Relaxed structures: In3Ga2N5

One point defect at a time was put into In3Ga2N5: In vacancy (site 1 of 3); Ga-on-In antisite (site 2 of 3); N interstitial. The perfect cell has 30 atoms. Its lattice was held, and the atoms relaxed.

A neutral In vacancy (site 1 of 3) in In3Ga2N5 (R3m), 30-atom cell, spin-polarized, relaxed in r2SCAN:
29
Lattice="-5.0863 -2.9366 0 0 -5.8732 0 1.6954 0.9789 13.9484" pbc="T T T"
In -3.393 -5.939 0.115
In -1.754 -2.906 0.115
N -3.381 -5.869 2.278
N -1.687 -2.93 2.278
N 0.009 0.005 2.471
Ga -3.354 -3.928 2.85
Ga 0.008 -3.877 2.85
Ga -1.716 -0.991 2.857
N -3.379 -3.911 4.773
N 0.01 -3.908 4.773
N -1.687 -0.974 4.778
In -1.683 -4.889 5.587
In -3.385 -1.954 5.587
In 0.011 -1.95 5.587
N -1.684 -4.886 7.749
N 0.013 -1.952 7.749
N -3.382 -1.953 7.751
Ga -3.375 -5.868 8.339
Ga -1.683 -2.925 8.339
Ga 0.004 0.003 8.342
N -3.372 -5.866 10.249
N -1.679 -2.924 10.249
N -0.004 -0.002 10.255
In -3.379 -3.895 11.045
In 0.024 -3.915 11.045
In -1.701 -0.982 11.114
N -3.391 -4.059 13.162
N -0.125 -3.844 13.162
N -1.747 -1.009 13.22

A neutral In vacancy (site 1 of 3) in In3Ga2N5 (R3m), 30-atom cell, spin-polarized, relaxed in PBEsol:
29
Lattice="-5.0784 -2.932 0 0 -5.864 0 1.6928 0.9773 13.9239" pbc="T T T"
In -3.385 -5.866 0.123
In -1.694 -2.931 0.123
N -3.385 -5.864 2.276
N -1.692 -2.932 2.276
N 0 0 2.457
Ga -3.379 -3.913 2.836
Ga 0.001 -3.902 2.836
Ga -1.699 -0.981 2.836
N -3.382 -3.911 4.771
N 0.001 -3.905 4.771
N -1.696 -0.979 4.771
In -1.688 -4.889 5.572
In -3.39 -1.957 5.573
In 0 -1.949 5.572
N -1.693 -4.886 7.736
N -3.385 -1.955 7.739
N 0 -1.955 7.736
Ga -3.385 -5.862 8.319
Ga -1.691 -2.932 8.319
Ga -0.002 -0.001 8.32
N -3.385 -5.861 10.235
N -1.69 -2.933 10.235
N -0.004 -0.002 10.236
In -3.385 -3.896 11.058
In 0.012 -3.916 11.058
In -1.705 -0.984 11.061
N -3.385 -3.995 13.159
N -0.074 -3.866 13.159
N -1.625 -0.938 13.161

A neutral Ga-on-In antisite (site 2 of 3) in In3Ga2N5 (R3m), 30-atom cell, relaxed in r2SCAN:
30
Lattice="-5.0863 -2.9366 0 0 -5.8732 0 1.6954 0.9789 13.9484" pbc="T T T"
In -3.386 -5.876 0.112
In 0 -5.868 0.112
In -1.7 -2.939 0.105
N -3.377 -5.881 2.306
N 0 -5.857 2.306
N -1.709 -2.945 2.302
Ga -3.415 -3.93 2.908
Ga 0 -3.886 2.908
Ga -1.67 -0.994 2.908
N -3.506 -3.982 4.851
N 0 -3.782 4.851
N -1.58 -1.046 4.851
In -1.695 -4.895 5.583
In -3.391 -1.958 5.583
Ga 0 -1.958 5.57
N 0 -1.958 7.588
N -1.695 -4.895 7.745
N -3.391 -1.957 7.745
Ga -3.402 -5.866 8.298
Ga -1.686 -2.931 8.298
Ga 0.001 -0.013 8.298
N -3.403 -5.864 10.233
N -1.685 -2.931 10.233
N 0.002 -0.015 10.233
In -1.703 -6.848 11.055
In -3.384 -3.911 11.064
In 0 -3.924 11.055
N -1.698 -6.851 13.217
N -3.389 -3.914 13.23
N 0 -3.918 13.217

A neutral Ga-on-In antisite (site 2 of 3) in In3Ga2N5 (R3m), 30-atom cell, relaxed in PBEsol:
30
Lattice="-5.0784 -2.932 0 0 -5.864 0 1.6928 0.9773 13.9239" pbc="T T T"
In -3.381 -5.867 0.113
In 0 -5.858 0.113
In -1.698 -2.935 0.106
N -3.372 -5.872 2.3
N 0 -5.848 2.3
N -1.707 -2.94 2.296
Ga -3.409 -3.923 2.898
Ga 0 -3.882 2.898
Ga -1.669 -0.991 2.898
N -3.499 -3.975 4.843
N 0 -3.778 4.842
N -1.579 -1.043 4.842
In -1.693 -4.887 5.573
In -3.386 -1.954 5.573
Ga 0 -1.955 5.562
N 0 -1.955 7.577
N -1.692 -4.887 7.732
N -3.386 -1.954 7.732
Ga -3.397 -5.856 8.281
Ga -1.682 -2.926 8.281
Ga 0.001 -0.014 8.281
N -3.397 -5.855 10.219
N -1.683 -2.926 10.219
N 0.002 -0.014 10.219
In -1.7 -6.837 11.039
In -3.378 -3.905 11.048
In 0 -3.918 11.039
N -1.695 -6.84 13.194
N -3.383 -3.908 13.208
N 0 -3.912 13.194

A neutral N interstitial in In3Ga2N5 (R3m), 30-atom cell, spin-polarized, relaxed in r2SCAN:
31
Lattice="-5.0863 -2.9366 0 0 -5.8732 0 1.6954 0.9789 13.9484" pbc="T T T"
In -3.352 -5.902 0.134
In -0.001 -0.056 0.115
N -1.345 -3.442 1.905
N -3.381 -5.766 2.305
N -0.059 -0.041 2.286
N -2.222 -2.558 2.439
Ga 0.205 -4.001 2.856
Ga -3.593 -3.916 2.937
Ga -1.747 -6.605 2.971
N -3.409 -3.877 4.838
N 0.01 -3.88 4.759
N -1.699 -6.766 4.876
In -3.393 -7.785 5.627
In -1.687 -4.812 5.637
In -0.014 -1.935 5.614
N -3.39 -7.82 7.784
N -1.685 -4.87 7.793
N 0.006 -1.96 7.77
Ga 0.003 -0.008 8.344
Ga -3.378 -5.862 8.352
Ga -1.689 -2.916 8.36
N -3.376 -5.875 10.266
N -1.678 -2.921 10.271
N 0.005 -0.046 10.253
In 0.011 -3.956 10.998
In -1.698 -6.848 11.096
In -3.361 -3.913 11.052
N 0.021 -4.057 13.118
N -3.32 -3.947 13.191
N -1.696 -1.013 13.255
In 0.048 -2.067 13.778

A neutral N interstitial in In3Ga2N5 (R3m), 30-atom cell, spin-polarized, relaxed in PBEsol:
31
Lattice="-5.0784 -2.932 0 0 -5.864 0 1.6928 0.9773 13.9239" pbc="T T T"
In -3.342 -5.91 0.134
In 0.005 -0.072 0.12
N -1.292 -3.349 1.865
N -0.078 -5.889 2.286
N -3.367 -5.742 2.299
N -2.221 -2.562 2.434
Ga 0.206 -3.981 2.853
Ga -3.601 -3.896 2.935
Ga -1.757 -6.601 2.981
N -3.412 -3.866 4.836
N 0.005 -3.868 4.754
N -1.702 -6.751 4.884
In -3.395 -7.769 5.624
In -1.69 -4.796 5.633
In -0.019 -1.928 5.613
N -3.388 -7.811 7.775
N -1.684 -4.863 7.782
N 0.004 -1.96 7.76
Ga -3.375 -5.855 8.336
Ga -1.689 -2.913 8.345
Ga 0 -0.011 8.326
N 0.003 -0.056 10.235
N -3.371 -5.872 10.252
N -1.673 -2.92 10.256
In 0.011 -3.961 10.975
In -3.354 -3.912 11.03
In -1.697 -6.843 11.081
N 0.027 -4.079 13.088
N -3.303 -3.951 13.161
N -1.691 -1.027 13.232
In 0.055 -2.084 13.719
